Trigonal PbGe6Se3Te4 from first principles

PbGe6Se3Te4 was derived from SnGe6Se3Te4 (R3m; itself made from GeTe by substitution) by replacing Sn by Pb.

The geometry is from r2SCAN+rVV10 (VASP, 500 eV cutoff) under symmetry constraints. Single-point runs followed with the hybrid HSE06 (VASP) and TM (VASP). Values from rev-vdW-DF2 (VASP) follow a separate relaxation.

Computing times, on virtual CPUs of a shared Intel Xeon server
Method | k-points | One run
r2SCAN+rVV10 (VASP) | 8×8×8 | 8 min on 16 CPUs
rev-vdW-DF2 (VASP) | 8×8×8 | 4.4 min on 16 CPUs
TM (VASP) | 8×8×8 | 14 min on 8 CPUs
HSE06 (VASP) | 4×4×4 | 90 min on 16 CPUs
One run is the wall time to compute the 14-atom cell from scratch, at fixed geometry with those k-points, plus any analysis of its bands, orbitals and charges, which differs between methods. Semilocal runs correct the energies, forces and stresses of HSE06 (VASP) for a coarse k-mesh, and a single run's time leaves them out.

Spin-orbit coupling is left out of the properties listed below, though the crystal holds Pb and Te. TM is Tao and Mo's meta-GGA, which comes from an expansion of the density matrix. TM typically makes a semiconductor's gap 1.0 eV too narrow. The HSE06 k-mesh is coarse, which can put its gap about 0.1 eV off.

Trigonal, R3m (No. 160, hexagonal axes), with a = 4.120 Å, c = 74.353 Å
Ge 3a (0, 0, 0.0033), 3a (0, 0, 0.7182), 3a (0, 0, 0.4332), 3a (0, 0, 0.1432), 3a (0, 0, 0.8534), 3a (0, 0, 0.5687)
Se 3a (0, 0, 0.7835), 3a (0, 0, 0.4937), 3a (0, 0, 0.9191)
Pb 3a (0, 0, 0.2840)
Te 3a (0, 0, 0.0718), 3a (0, 0, 0.2071), 3a (0, 0, 0.6426), 3a (0, 0, 0.3570)

Property | r2SCAN+rVV10 | HSE06 | rev-vdW-DF2 | TM
Band gap (eV) | 0.53 | 0.68 | 0.48 | 0.43
Formation energy (eV/atom) | −0.142 | n/a | −0.190 | n/a
Volume per atom (Å³) | 26.03 | n/a | 26.32 | n/a
Harmonic-mean electron mass (m_e) | 0.381 | n/a | 0.326 | 0.347
Harmonic-mean hole mass (m_e) | n/a | n/a | 0.72 | n/a

In r2SCAN+rVV10 the gap is indirect. Local-orbital optB88-vdW in the program SIESTA disagrees on the harmonic-mean hole mass, giving 0.49 m_e.